Relaxed structures: AlInN2

The Al and In atoms of AlInN2 were arranged in different patterns on the sites that they share. All patterns used one cell of 12 atoms with 6 of these sites, and the atoms and the lattice relaxed.

AlInN2 (Pm), Pm order with 44% unlike pairs, relaxed in PBEsol (Quantum ESPRESSO):
{"group": "Pm", "cell": {"a": 5.361, "b": 3.075, "c": 7.607, "beta": 90.05}, "sites": [["Al", "1a", 0.3307, 0, 0.341], ["Al", "1b", 0.168, 0.5, 0.6566], ["Al", "1b", 0.8408, 0.5, 0.3353], ["In", "1a", 0.0024, 0, 0.0053], ["In", "1a", 0.6663, 0, 0.6553], ["In", "1b", 0.4992, 0.5, 0.0041], ["N", "1a", 0.0124, 0, 0.4913], ["N", "1a", 0.3182, 0, 0.8137], ["N", "1a", 0.6684, 0, 0.1957], ["N", "1b", 0.1678, 0.5, 0.1922], ["N", "1b", 0.4765, 0.5, 0.4857], ["N", "1b", 0.8491, 0.5, 0.8239]]}

AlInN2 (P2/m), P2/m order with 67% unlike pairs, unstable to distortion according to a learned potential, relaxed in PBEsol (Quantum ESPRESSO):
{"group": "P2/m", "cell": {"a": 5.409, "b": 3.11, "c": 7.641, "beta": 90.21}, "sites": [["Al", "1a", 0, 0, 0], ["Al", "2m", 0.3403, 0, 0.3342], ["In", "1e", 0.5, 0.5, 0], ["In", "2n", 0.1659, 0.5, 0.6669], ["N", "1c", 0, 0, 0.5], ["N", "1h", 0.5, 0.5, 0.5], ["N", "2m", 0.3513, 0, 0.8255], ["N", "2n", 0.1572, 0.5, 0.1594]]}

AlInN2 (P2/m), P2/m order with 56% unlike pairs, unstable to distortion according to a learned potential, relaxed in PBEsol (Quantum ESPRESSO):
{"group": "P2/m", "cell": {"a": 5.41, "b": 3.078, "c": 7.556, "beta": 90.12}, "sites": [["Al", "1h", 0.5, 0.5, 0.5], ["Al", "2m", 0.3416, 0, 0.1705], ["In", "1c", 0, 0, 0.5], ["In", "2n", 0.1688, 0.5, 0.8325], ["N", "1a", 0, 0, 0], ["N", "1e", 0.5, 0.5, 0], ["N", "2m", 0.3602, 0, 0.6564], ["N", "2n", 0.2018, 0.5, 0.3242]]}

AlInN2 (Pm), Pm order with 56% unlike pairs, relaxed in PBEsol (Quantum ESPRESSO) (doubtful: the cells may differ in a second way, such as a distortion that only some of them made, so their differences needn't come from the stated change):
{"group": "Pm", "cell": {"a": 5.887, "b": 2.952, "c": 7.745, "beta": 99.4}, "sites": [["Al", "1a", 0.0454, 0, 0.9868], ["Al", "1a", 0.3595, 0, 0.3293], ["Al", "1b", 0.1965, 0.5, 0.658], ["In", "1a", 0.6937, 0, 0.66], ["In", "1b", 0.5187, 0.5, 0.9984], ["In", "1b", 0.8758, 0.5, 0.3227], ["N", "1a", 0.2831, 0, 0.8383], ["N", "1a", 0.618, 0, 0.2094], ["N", "1a", 0.9993, 0, 0.5338], ["N", "1b", 0.1635, 0.5, 0.1741], ["N", "1b", 0.4374, 0.5, 0.5124], ["N", "1b", 0.833, 0.5, 0.8768]]}
